Monoclinic In4As2NSb from first principles

In4As2NSb was modelled from In4As3Sb (Pmm2; itself made from InAs by substitution) by replacing 33.3% of the As by N in an ordered pattern.

Structure relaxed by PBE in the program GPAW. Relaxed separately: the machine-learned potential PET-MAD-S 1.6.

Computing times, on virtual CPUs of a shared server
Method | k-points | One run
PBE (GPAW) | 9×5×6 | 3.4 min on 8 CPUs
r2SCAN+D3(BJ) (VASP) | 9×5×6 | not given
PET-MAD-S 1.6 | n/a | under 1 s on 1 CPU
One run is the wall time to compute the 8-atom cell from scratch, at fixed geometry with those k-points, plus any analysis of its bands, orbitals and charges, which differs between methods.

The density of states is a broadened average over interpolated bands, and can be 20% or more from the value at the Fermi level itself.

The crystal is monoclinic (Pm). Its primitive cell in POSCAR format:
In4As2NSb
1.0
4.2084 0 0
0 8.5701 0.0281
0 0.02 5.9629
N As In Sb
1 2 4 1
Direct
0 0.7606 0.997
0 0.2463 0.9948
0.5 0.9755 0.4983
0.5 0.7604 0.1761
0 0.5405 0.8045
0.5 0.2344 0.2649
0 0.9669 0.7688
0.5 0.5154 0.4956

At 0 K, PET-MAD-S 1.6 finds no imaginary vibration in a supercell of 32 atoms.

Property | Method and value
Formation energy (eV/atom) | PBE gives 0.009, PET-MAD-S 1.6 gives −0.131
Volume per atom (Å³) | PBE gives 26.88, PET-MAD-S 1.6 gives 25.94
Bulk modulus (GPa) | PET-MAD-S 1.6 gives 61
Density of states within 0.4 eV of E_F (states/eV per atom) | PBE gives 0.15

It has no band gap in PBE.